Relaxed structures: MoPd5

In MoPd5, every Mo atom was replaced by Hf or Re. Each began in the structure of MoPd5, and the atoms and the lattice relaxed within its symmetry.

MoPd5 (Cmmm), relaxed in r2SCAN+rVV10:
{"group": "Cmmm", "cell": {"a": 3.909, "b": 11.596, "c": 3.896}, "sites": [["Mo", "2a", 0, 0, 0], ["Pd", "2c", 0, 0.5, 0.5], ["Pd", "4i", 0, 0.3402, 0], ["Pd", "4j", 0, 0.1632, 0.5]]}

MoPd5 (Cmmm), relaxed in HSE06:
{"group": "Cmmm", "cell": {"a": 3.914, "b": 11.631, "c": 3.901}, "sites": [["Mo", "2a", 0, 0, 0], ["Pd", "2c", 0, 0.5, 0.5], ["Pd", "4i", 0, 0.342, 0], ["Pd", "4j", 0, 0.162, 0.5]]}

HfPd5 (Cmmm), relaxed in r2SCAN:
{"group": "Cmmm", "cell": {"a": 3.992, "b": 11.717, "c": 3.992}, "sites": [["Hf", "2a", 0, 0, 0], ["Pd", "2c", 0, 0.5, 0.5], ["Pd", "4i", 0, 0.3364, 0], ["Pd", "4j", 0, 0.1663, 0.5]]}

HfPd5 (Cmmm), relaxed in PBEsol:
{"group": "Cmmm", "cell": {"a": 3.961, "b": 11.642, "c": 3.962}, "sites": [["Hf", "2a", 0, 0, 0], ["Pd", "2c", 0, 0.5, 0.5], ["Pd", "4i", 0, 0.3357, 0], ["Pd", "4j", 0, 0.1669, 0.5]]}

HfPd5 (Cmmm), relaxed in r2SCAN+rVV10:
{"group": "Cmmm", "cell": {"a": 3.976, "b": 11.662, "c": 3.974}, "sites": [["Hf", "2a", 0, 0, 0], ["Pd", "2c", 0, 0.5, 0.5], ["Pd", "4i", 0, 0.3361, 0], ["Pd", "4j", 0, 0.1665, 0.5]]}

HfPd5 (Cmmm), relaxed in HSE06:
{"group": "Cmmm", "cell": {"a": 4.013, "b": 11.663, "c": 3.998}, "sites": [["Hf", "2a", 0, 0, 0], ["Pd", "2c", 0, 0.5, 0.5], ["Pd", "4i", 0, 0.3368, 0], ["Pd", "4j", 0, 0.1655, 0.5]]}

RePd5 (Cmmm), relaxed in r2SCAN:
{"group": "Cmmm", "cell": {"a": 3.898, "b": 11.667, "c": 3.891}, "sites": [["Pd", "2c", 0, 0.5, 0.5], ["Pd", "4i", 0, 0.3411, 0], ["Pd", "4j", 0, 0.1625, 0.5], ["Re", "2a", 0, 0, 0]]}

RePd5 (Cmmm), relaxed in PBEsol:
{"group": "Cmmm", "cell": {"a": 3.872, "b": 11.582, "c": 3.866}, "sites": [["Pd", "2c", 0, 0.5, 0.5], ["Pd", "4i", 0, 0.3404, 0], ["Pd", "4j", 0, 0.163, 0.5], ["Re", "2a", 0, 0, 0]]}

RePd5 (Cmmm), relaxed in r2SCAN+rVV10:
{"group": "Cmmm", "cell": {"a": 3.886, "b": 11.617, "c": 3.874}, "sites": [["Pd", "2c", 0, 0.5, 0.5], ["Pd", "4i", 0, 0.3407, 0], ["Pd", "4j", 0, 0.1629, 0.5], ["Re", "2a", 0, 0, 0]]}

RePd5 (Cmmm), relaxed in HSE06:
{"group": "Cmmm", "cell": {"a": 3.881, "b": 11.688, "c": 3.877}, "sites": [["Pd", "2c", 0, 0.5, 0.5], ["Pd", "4i", 0, 0.3422, 0], ["Pd", "4j", 0, 0.1618, 0.5], ["Re", "2a", 0, 0, 0]]}

HfPd5 (Cmmm), held on the lattice of MoPd5, relaxed in r2SCAN:
{"group": "Cmmm", "cell": {"a": 3.922, "b": 11.654, "c": 3.911}, "sites": [["Hf", "2a", 0, 0, 0], ["Pd", "2c", 0, 0.5, 0.5], ["Pd", "4i", 0, 0.3358, 0], ["Pd", "4j", 0, 0.1668, 0.5]]}

HfPd5 (Cmmm), held on the lattice of MoPd5, relaxed in PBEsol:
{"group": "Cmmm", "cell": {"a": 3.891, "b": 11.569, "c": 3.885}, "sites": [["Hf", "2a", 0, 0, 0], ["Pd", "2c", 0, 0.5, 0.5], ["Pd", "4i", 0, 0.3352, 0], ["Pd", "4j", 0, 0.1672, 0.5]]}

HfPd5 (Cmmm), held on the lattice of MoPd5, relaxed in r2SCAN+rVV10:
{"group": "Cmmm", "cell": {"a": 3.909, "b": 11.595, "c": 3.896}, "sites": [["Hf", "2a", 0, 0, 0], ["Pd", "2c", 0, 0.5, 0.5], ["Pd", "4i", 0, 0.3355, 0], ["Pd", "4j", 0, 0.1669, 0.5]]}

HfPd5 (Cmmm), held on the lattice of MoPd5, relaxed in HSE06:
{"group": "Cmmm", "cell": {"a": 3.914, "b": 11.631, "c": 3.902}, "sites": [["Hf", "2a", 0, 0, 0], ["Pd", "2c", 0, 0.5, 0.5], ["Pd", "4i", 0, 0.336, 0], ["Pd", "4j", 0, 0.1663, 0.5]]}
